Crystal record: Mg3CdZn3O7 (R3m)

The starting structure is that of ZnO (F-43m), with 3/7 of the Zn replaced by Mg and 1/7 of the Zn replaced by Cd in one ordered arrangement.

Method
We optimised the atoms and lattice with plane-wave r2SCAN in VASP, keeping the symmetry. We then ran the hybrid HSE06 (VASP) on the result. For comparison we relaxed it with PBEsol (VASP).

Computing times, on virtual CPUs of a shared Intel Xeon server
Method | k-points | One run
r2SCAN (VASP) | 8×8×8 | 3.6 min on 12 CPUs
PBEsol (VASP) | 8×8×8 | 2.8 min on 4 CPUs
LAK (VASP) | 8×8×8 | 33 min on 8 CPUs
TASK (VASP) | 8×8×8 | 4.2 min on 8 CPUs
HSE06 (VASP) | 5×5×5 | 55 min on 16 CPUs
One run is the wall time to compute the 14-atom cell from scratch, at fixed geometry with those k-points, plus any analysis of its bands, orbitals and charges, which differs between methods.

Structure
The crystal is trigonal (R3m). Its primitive cell in extended XYZ format, in Å:
14
Lattice="-1.6301 -2.8235 0 -3.2603 0 0 1.6301 0.9412 -18.901" pbc="T T T"
O 0 0 -18.205
O -1.63 -0.941 -15.591
O -3.26 -1.882 -12.971
O 0 0 -10.395
O -1.63 -0.941 -7.141
O -3.26 -1.882 -4.55
O 0 0 -1.938
Mg 0 0 -16.241
Mg -1.63 -0.941 -13.622
Mg -3.26 -1.882 -11.001
Zn -3.26 -1.882 -18.872
Zn -1.63 -0.941 -5.193
Zn -3.26 -1.882 -2.579
Cd 0 0 -8.182

Stability
At 0 K, the machine-learned potential MACE-MPA-0 finds no imaginary vibration in a supercell of 56 atoms.

Properties
Band gap (eV): r2SCAN gives 1.01, HSE06 gives 2.09, PBEsol gives 0.59
Formation energy (eV/atom): r2SCAN gives −2.092, PBEsol gives −1.908
Volume per atom (Å³): r2SCAN gives 12.43, PBEsol gives 12.44
Harmonic-mean electron mass (m_e): r2SCAN gives 0.310, PBEsol gives 0.208
Harmonic-mean hole mass (m_e): r2SCAN gives 0.80, PBEsol gives 0.60

In r2SCAN the gap is direct; the valence edge is mainly O p.